Relaxed structures: TaMoS2Se2

In strained TaMoS2Se2, one Mo atom in 4 was replaced by Fe or Sb. All runs used one cell of 24 atoms, in which the atoms and the lattice normal to the strained plane relaxed.

TaMoS2Se2 (P-6m2), under -3% of biaxial strain in the (0001) plane (on the ordered crystal's own axes), relaxed in PBE+D3(BJ) (GPAW):
{"group": "P-6m2", "cell": {"a": 3.186, "c": 12.476}, "sites": [["Mo", "1d", "1/3", "2/3", 0.5], ["S", "2g", 0, 0, 0.3755], ["Se", "2h", "1/3", "2/3", 0.1425], ["Ta", "1a", 0, 0, 0]]}

Fe substituting for Mo in TaMoS2Se2 (P-6m2), under -3% of biaxial strain in the (0001) plane (on the ordered crystal's own axes), 1 in 4, spin-polarized, relaxed in PBE+D3(BJ) (GPAW):
{"group": "P-6m2", "cell": {"a": 6.372, "c": 12.319}, "sites": [["Fe", "1b", 0, 0, 0.5], ["Mo", "3k", 0.5013, 0.0025, 0.5], ["S", "2i", "2/3", "1/3", 0.3734], ["S", "6n", 0.1614, 0.3228, 0.3785], ["Se", "2g", 0, 0, 0.1421], ["Se", "6n", 0.0003, 0.5001, 0.145], ["Ta", "1e", "2/3", "1/3", 0], ["Ta", "3j", 0.1682, 0.3364, 0]]}

Sb substituting for Mo in TaMoS2Se2 (P-6m2), under -3% of biaxial strain in the (0001) plane (on the ordered crystal's own axes), 1 in 4, relaxed in PBE+D3(BJ) (GPAW):
{"group": "P-6m2", "cell": {"a": 6.372, "c": 12.4}, "sites": [["Mo", "3k", 0.0027, 0.5013, 0.5], ["S", "2i", "2/3", "1/3", 0.3764], ["S", "6n", 0.1764, 0.3528, 0.3706], ["Sb", "1b", 0, 0, 0.5], ["Se", "2g", 0, 0, 0.1413], ["Se", "6n", 0.5003, 0.0006, 0.1441], ["Ta", "1e", "2/3", "1/3", 0], ["Ta", "3j", 0.1684, 0.3368, 0]]}
